Computed properties of Ti3NbAl6Pt6 (Pmm2)

Ti3NbAl6Pt6 was modelled from NbAl3 (I4/mmm) by making a 2 + 2 superlattice of Al and Pt (100) planes, then replacing 75% of the Nb by Ti in an ordered pattern.

The geometry is from r2SCAN (500 eV cutoff) under symmetry constraints. Values from PBEsol and the machine-learned potential PET-OMAD-S follow a separate relaxation.

Computing times, on virtual CPUs of a shared Intel Xeon server
Method | k-points | One run
r2SCAN | 7×4×4 | 4.3 min on 1 CPU
PBEsol | 7×4×4 | 2.7 min on 1 CPU
r2SCAN+D3(BJ) | 7×4×4 | 2.6 min on 1 CPU
PET-OMAD-S | n/a | under 1 s on 1 CPU
One run is the wall time to compute the 16-atom cell from scratch, at fixed geometry with those k-points, plus any analysis of its bands, orbitals and charges, which differs between methods.

The density of states is a broadened average over interpolated bands, and can be 20% or more from the value at the Fermi level itself.

The crystal is orthorhombic (Pmm2). Its primitive cell in POSCAR format:
Ti3NbAl6Pt6
1.0
0 3.8979 0
0 0 7.8163
8.0623 0 0
Pt Al Ti Nb
6 6 3 1
Direct
0 0.0003 0.5
0.5 0.2552 0
0.5 0.9887 0.7637
0 0.2668 0.2586
0.5 0.9887 0.2363
0 0.2668 0.7414
0 0.4913 0.5
0.5 0.7542 0
0.5 0.4854 0.7493
0 0.766 0.2527
0.5 0.4854 0.2507
0 0.766 0.7473
0 0.0205 0
0 0.4988 0
0.5 0.2289 0.5
0.5 0.7371 0.5

Formation energy (eV/atom): r2SCAN gives −0.764, PBEsol gives −0.717, PET-OMAD-S gives −0.712
Volume per atom (Å³): r2SCAN gives 15.35, PBEsol gives 15.16, PET-OMAD-S gives 15.16
Bulk modulus (GPa): r2SCAN gives 172, PBEsol gives 172, PET-OMAD-S gives 160
Density of states within 0.4 eV of E_F (states/eV per atom): r2SCAN gives 0.59, PBEsol gives 0.64
Shear modulus (GPa): r2SCAN gives 77, PBEsol gives 79, PET-OMAD-S gives 76

It has no band gap in r2SCAN.

At 0 K, PBEsol finds no imaginary vibration at the zone centre. Its r2SCAN energy of mixing from Nb2Al3Pt3 and Ti2Al3Pt3 in the Pmmn structure is −13 meV/atom.